Computed properties of BaSrMg5Cd5 (Pmmm)

BaSrMg5Cd5 was derived from Sr2Mg5Ag5 (Pmmm) by replacing 50% of the Sr by Ba in an ordered pattern, then replacing Ag by Cd.

Structure relaxed by r2SCAN in the program VASP. Also run on that structure: BEEF-vdW (VASP). Relaxed separately: PBEsol (VASP) and the machine-learned potential PET-OMat-S.

Computing times, on virtual CPUs of a shared Intel Xeon server
Method | k-points | One run
r2SCAN (VASP) | 7×6×3 | not given
r2SCAN (GPAW) | 7×6×3 | 5 min on 8 CPUs
PBEsol (VASP) | 7×6×3 | not given
BEEF-vdW (VASP) | 7×6×3 | not given
PET-OMat-S | n/a | 1 s on 1 CPU
One run is the wall time to compute the 12-atom cell from scratch, at fixed geometry with those k-points, plus any analysis of its bands, orbitals and charges, which differs between methods.

BEEF-vdW is a GGA with nonlocal correlation for dispersion forces, fitted with surface chemistry in mind. The density of states is a broadened average over interpolated bands, and can be 20% or more from the value at the Fermi level itself.

Property | r2SCAN | PBEsol | PET-OMat-S | BEEF-vdW
Formation energy (eV/atom) | −0.228 | −0.216 | −0.197 | n/a
Volume per atom (Å³) | 26.46 | 25.72 | 27.11 | n/a
Bulk modulus (GPa) | n/a | n/a | 31 | n/a
Density of states within 0.4 eV of E_F (states/eV per atom) | 0.48 | 0.51 | n/a | 0.52

It has no band gap in r2SCAN.

At 0 K, PET-OMat-S finds a vibration that is very soft or unstable.

The crystal is orthorhombic (Pmmm). Its primitive cell in extended XYZ format, in Å:
12
Lattice="4.8484 0 0 0 6.1806 0 0 0 10.5952" pbc="T T T"
Mg 2.424 0 5.298
Mg 2.424 1.557 2.636
Mg 2.424 4.624 7.959
Mg 2.424 4.624 2.636
Mg 2.424 1.557 7.959
Ba 0 0 0
Sr 0 3.09 5.298
Cd 2.424 3.09 0
Cd 0 0 3.589
Cd 0 0 7.006
Cd 0 3.09 1.852
Cd 0 3.09 8.743